YAlPb (Cmcm)

This crystal was modelled from YAlGe (Cmcm) by replacing Ge by Pb.

We optimised the atoms and lattice with plane-wave PBEsol in GPAW, keeping the symmetry. For comparison we relaxed it with the machine-learned potential SevenNet-l3i5.

Computing times, on virtual CPUs of a shared server
Method | k-points | One run
PBEsol (GPAW) | 10×10×6 | 4.6 min on 4 CPUs
TPSS (VASP) | 10×10×6 | not given
SevenNet-l3i5 | n/a | under 1 s on 1 CPU
One run is the wall time to compute the 6-atom cell from scratch, at fixed geometry with those k-points, plus any analysis of its bands, orbitals and charges, which differs between methods.

The density of states is a broadened average over interpolated bands, and can be 20% or more from the value at the Fermi level itself.

The crystal is orthorhombic (Cmcm). Its primitive cell in POSCAR format:
YAlPb
1.0
2.1087 -5.6178 0
2.1087 5.6178 0
0 0 6.0933
Al Pb Y
2 2 2
Direct
0 0 0
0 0 0.5
0.3691 0.6309 0.25
0.6309 0.3691 0.75
0.3397 0.6603 0.75
0.6603 0.3397 0.25

Property | PBEsol | SevenNet-l3i5
Formation energy (eV/atom) | −0.404 | −0.375
Volume per atom (Å³) | 24.06 | 25.75
Bulk modulus (GPa) | n/a | 63
Density of states at E_F (states/eV per atom) | 0.40 | n/a

It has no band gap in PBEsol, and the states at the Fermi level are mainly Y d and Pb p.

At 0 K, SevenNet-l3i5 finds a vibration that is very soft or unstable.